Relaxed structures: Sn3Br2I4

Hydrostatic pressure was applied to Sn3Br2I4. The atoms and the lattice relaxed at each pressure.

Sn3Br2I4 (P-3m1), relaxed in rev-vdW-DF2 (VASP):
{"group": "P-3m1", "cell": {"a": 4.438, "c": 20.433}, "sites": [["Br", "2c", 0, 0, 0.2463], ["I", "2d", "1/3", "2/3", 0.0933], ["I", "2d", "1/3", "2/3", 0.5814], ["Sn", "1a", 0, 0, 0], ["Sn", "2d", "1/3", "2/3", 0.3245]]}

Sn3Br2I4 (P-3m1), at 2 GPa, relaxed in r2SCAN+rVV10 (VASP):
{"group": "P-3m1", "cell": {"a": 4.313, "c": 19.689}, "sites": [["Br", "2c", 0, 0, 0.2427], ["I", "2d", "1/3", "2/3", 0.0969], ["I", "2d", "1/3", "2/3", 0.5784], ["Sn", "1a", 0, 0, 0], ["Sn", "2d", "1/3", "2/3", 0.324]]}

Sn3Br2I4 (P-3m1), at 2 GPa, relaxed in rev-vdW-DF2 (VASP):
{"group": "P-3m1", "cell": {"a": 4.304, "c": 19.728}, "sites": [["Br", "2c", 0, 0, 0.2417], ["I", "2d", "1/3", "2/3", 0.0979], ["I", "2d", "1/3", "2/3", 0.5768], ["Sn", "1a", 0, 0, 0], ["Sn", "2d", "1/3", "2/3", 0.3246]]}

Sn3Br2I4 (P-3m1), at 4 GPa, relaxed in r2SCAN+rVV10 (VASP):
{"group": "P-3m1", "cell": {"a": 4.211, "c": 19.452}, "sites": [["Br", "2c", 0, 0, 0.2404], ["I", "2d", "1/3", "2/3", 0.0991], ["I", "2d", "1/3", "2/3", 0.5759], ["Sn", "1a", 0, 0, 0], ["Sn", "2d", "1/3", "2/3", 0.3243]]}

Sn3Br2I4 (P-3m1), at 4 GPa, relaxed in rev-vdW-DF2 (VASP):
{"group": "P-3m1", "cell": {"a": 4.193, "c": 19.516}, "sites": [["Br", "2c", 0, 0, 0.2393], ["I", "2d", "1/3", "2/3", 0.1002], ["I", "2d", "1/3", "2/3", 0.5743], ["Sn", "1a", 0, 0, 0], ["Sn", "2d", "1/3", "2/3", 0.3248]]}

Sn3Br2I4 (P-3m1), at 6 GPa, relaxed in r2SCAN+rVV10 (VASP):
{"group": "P-3m1", "cell": {"a": 4.12, "c": 19.372}, "sites": [["Br", "2c", 0, 0, 0.2387], ["I", "2d", "1/3", "2/3", 0.1007], ["I", "2d", "1/3", "2/3", 0.5741], ["Sn", "1a", 0, 0, 0], ["Sn", "2d", "1/3", "2/3", 0.3247]]}

Sn3Br2I4 (P-3m1), at 6 GPa, relaxed in rev-vdW-DF2 (VASP):
{"group": "P-3m1", "cell": {"a": 4.095, "c": 19.462}, "sites": [["Br", "2c", 0, 0, 0.2374], ["I", "2d", "1/3", "2/3", 0.1018], ["I", "2d", "1/3", "2/3", 0.5725], ["Sn", "1a", 0, 0, 0], ["Sn", "2d", "1/3", "2/3", 0.3251]]}
